Relaxed structures: BaGaSbF

One point defect at a time was put into BaGaSbF: F vacancy; N interstitial. The perfect cell has 32 atoms. Its lattice was held, and the atoms relaxed.

BaGaSbF (P4/nmm), relaxed in PBEsol:
{"group": "P4/nmm", "origin": 2, "cell": {"a": 4.816, "c": 8.248}, "sites": [["Ba", "2c", 0.25, 0.25, 0.3562], ["F", "2b", 0.25, 0.75, 0.5], ["Ga", "2a", 0.25, 0.75, 0], ["Sb", "2c", 0.25, 0.25, 0.8346]]}

BaGaSbF (P4/nmm), relaxed in r2SCAN+D3(BJ)-ATM:
{"group": "P4/nmm", "origin": 2, "cell": {"a": 4.847, "c": 8.329}, "sites": [["Ba", "2c", 0.25, 0.25, 0.3566], ["F", "2b", 0.25, 0.75, 0.5], ["Ga", "2a", 0.25, 0.75, 0], ["Sb", "2c", 0.25, 0.25, 0.8376]]}

A neutral F vacancy in BaGaSbF (P4/nmm), 32-atom cell, relaxed in r2SCAN:
{"group": "I-4m2", "cell": {"a": 9.724, "c": 16.834}, "sites": [["Ba", "8i", 0, 0.234, 0.8274], ["Ba", "8i", 0, 0.2521, 0.3229], ["F", "2c", 0, 0.5, 0.25], ["F", "4e", 0, 0, 0.251], ["F", "8h", 0.2497, 0.2503, 0.75], ["Ga", "2a", 0, 0, 0], ["Ga", "2b", 0, 0, 0.5], ["Ga", "4f", 0, 0.5, 0.5007], ["Ga", "8g", 0.2484, 0.2484, 0.5], ["Sb", "8i", 0, 0.2516, 0.0793], ["Sb", "8i", 0, 0.2538, 0.5831]]}

A neutral F vacancy in BaGaSbF (P4/nmm), 32-atom cell, relaxed in PBEsol:
{"group": "I-4m2", "cell": {"a": 9.632, "c": 16.497}, "sites": [["Ba", "8i", 0, 0.2479, 0.5731], ["Ba", "8i", 0, 0.2647, 0.0774], ["F", "2b", 0, 0, 0.5], ["F", "4f", 0, 0.5, 0.501], ["F", "8g", 0.2499, 0.2499, 0], ["Ga", "2c", 0, 0.5, 0.25], ["Ga", "2d", 0, 0.5, 0.75], ["Ga", "4e", 0, 0, 0.2492], ["Ga", "8h", 0.2482, 0.2518, 0.75], ["Sb", "8i", 0, 0.2463, 0.8354], ["Sb", "8i", 0, 0.2487, 0.3314]]}

A neutral N interstitial in BaGaSbF (P4/nmm), 32-atom cell, relaxed in r2SCAN:
33
Lattice="0 9.7244 0 -9.7244 0 0 4.8622 4.8622 8.4172" pbc="T T T"
Ga -4.85 0.098 0.033
Ga -2.455 2.492 0.033
Ga -9.602 4.837 0.035
Ga -7.194 7.244 0.035
Ga -2.111 7.243 0.226
Ga 0.124 9.478 0.226
Sb 0.001 2.355 1.288
Sb -4.713 7.366 1.288
Sb -4.879 2.521 1.399
Sb 0.251 7.116 1.635
Ba -2.434 4.861 2.988
Ba -7.218 9.801 2.988
Ba -2.428 9.795 3.018
Ba -7.223 4.866 3.072
F -2.417 2.459 4.222
F -0.075 4.823 4.202
F -2.419 7.338 4.2
F -7.18 7.442 4.202
F -4.816 9.784 4.222
F 0.029 9.786 4.2
F -4.825 4.937 4.277
F 2.43 12.192 4.277
Ba -0.018 7.385 5.3
Ba -4.818 7.385 5.437
Ba -0.018 12.185 5.437
Ba -4.854 12.22 5.509
Sb 2.189 5.178 6.779
Sb -2.364 9.731 7.033
Sb -2.411 4.867 7.117
Sb 2.5 9.778 7.117
N 3.514 13.577 7.636
Ga -2.413 7.328 8.414
Ga 0.039 9.78 8.414

A neutral N interstitial in BaGaSbF (P4/nmm), 32-atom cell, relaxed in PBEsol:
33
Lattice="0 9.6322 0 -9.6322 0 0 4.8161 4.8161 8.2484" pbc="T T T"
Ga -4.798 0.106 0.039
Ga -2.441 2.463 0.039
Ga -9.515 4.801 0.04
Ga -7.136 7.18 0.04
Ga -2.103 7.162 0.221
Ga -9.497 9.4 0.221
Sb 0 2.334 1.291
Sb -4.669 7.297 1.291
Sb -4.836 2.501 1.414
Sb 0.238 7.059 1.642
Ba -2.408 4.814 2.919
Ba -7.15 9.705 2.919
Ba -7.153 4.818 2.994
Ba -2.398 9.695 2.95
F -2.385 2.434 4.133
F -0.074 4.777 4.118
F -2.394 7.267 4.122
F -7.112 7.371 4.118
F -4.769 9.682 4.133
F 0.03 9.692 4.122
F -4.778 4.892 4.191
F 2.405 12.075 4.191
Ba -0.021 7.318 5.219
Ba -4.774 7.311 5.338
Ba -0.014 12.071 5.338
Ba -4.799 12.097 5.389
Sb 2.169 5.128 6.607
Sb -2.383 4.824 6.943
Sb -2.35 9.647 6.855
Sb 2.473 9.68 6.943
N 3.496 13.433 7.45
Ga -2.389 7.268 8.247
Ga 0.03 9.686 8.247

A neutral N interstitial in BaGaSbF (P4/nmm), 32-atom cell, relaxed in r2SCAN+D3(BJ)-ATM:
33
Lattice="0 9.6941 0 -9.6941 0 0 4.8471 4.8471 8.3287" pbc="T T T"
Ga -4.838 0.097 0.035
Ga -2.447 2.488 0.035
Ga -9.572 4.825 0.029
Ga -7.175 7.222 0.029
Ga -2.109 7.215 0.231
Ga 0.129 9.453 0.231
Sb 0.005 2.356 1.285
Sb -4.706 7.34 1.285
Sb -4.865 2.515 1.394
Sb 0.253 7.091 1.626
Ba -7.2 4.849 3.036
Ba -2.427 4.845 2.952
Ba -7.195 9.771 2.952
Ba -2.416 9.76 2.969
F -2.408 2.447 4.174
F -0.073 4.809 4.161
F -4.81 4.92 4.237
F -2.41 7.313 4.152
F -7.159 7.417 4.161
F -4.797 9.752 4.174
F 0.031 9.754 4.152
F 2.424 12.154 4.237
Ba -0.019 7.363 5.258
Ba -4.801 7.361 5.384
Ba -0.017 12.145 5.384
Ba -4.833 12.177 5.449
Sb 2.179 5.165 6.702
Sb -2.358 9.702 6.944
Sb -2.405 4.854 7.031
Sb 2.49 9.749 7.031
N 3.5 13.538 7.564
Ga -2.404 7.31 8.323
Ga 0.034 9.748 8.323
